MgYIr2Ge2 (P-3m1)

MgYIr2Ge2 was derived from MgYIr2Ga2 (P-3m1) by replacing Ga by Ge.

We optimised the atoms and lattice with plane-wave r2SCAN in our DFT code, keeping the symmetry. For comparison we relaxed it with the hybrid HSE06 (our DFT code), PBEsol (our DFT code) and the machine-learned potential SevenNet-0.

Computing times, on virtual CPUs of a shared AMD EPYC server
Method | k-points | One run
r2SCAN (our DFT code) | 11×11×6 | 60 s on 1 CPU
PBEsol (our DFT code) | 11×11×6 | 38 s on 1 CPU
mTASK (VASP) | 11×11×6 | not given
HSE06 (our DFT code) | 9×9×5 | 51 s on 6 CPUs
HSE12s (our DFT code) | 9×9×5 | 46 s on 6 CPUs
SevenNet-0 | n/a | under 1 s on 1 CPU
One run is the wall time to compute the 6-atom cell from scratch, at fixed geometry with those k-points, plus any analysis of its bands, orbitals and charges, which differs between methods.

HSE06 tends to make a metal's bands too wide and its moments too large, so a GGA is often nearer to measurement. The density of states is a broadened average over interpolated bands, and can be 20% or more from the value at the Fermi level itself.

data_MgYIr2Ge2
_symmetry_space_group_name_H-M 'P-3m1'
_symmetry_Int_Tables_number 164
_cell_length_a 4.278
_cell_length_b 4.278
_cell_length_c 6.635
_cell_angle_alpha 90
_cell_angle_beta 90
_cell_angle_gamma 120
loop_
_atom_site_label
_atom_site_fract_x
_atom_site_fract_y
_atom_site_fract_z
Mg1 0 0 0.5
Ge1 0.6667 0.3333 0.2645
Y1 0 0 0
Ir1 0.3333 0.6667 0.3507

Property | r2SCAN | HSE06 | PBEsol | SevenNet-0
Formation energy (eV/atom) | −0.714 | −0.765 | −0.662 | −0.705
Volume per atom (Å³) | 17.52 | 17.41 | 17.17 | 17.68
Bulk modulus (GPa) | n/a | 127 | 127 | 129
Density of states at E_F (states/eV per atom) | 0.40 | 0.33 | 0.43 | n/a
Shear modulus (GPa) | n/a | 61 | 56 | 35
Debye temperature from elasticity (K) | n/a | 313 | 301 | 240
Highest phonon at Γ (cm⁻¹) | 344 | 352 | 345 | 272

It has no band gap in r2SCAN, and the states at the Fermi level are mainly Ir d and Ge p. It has none in HSE06 or HSE12s either.

At 0 K, r2SCAN finds no imaginary vibration at the zone centre.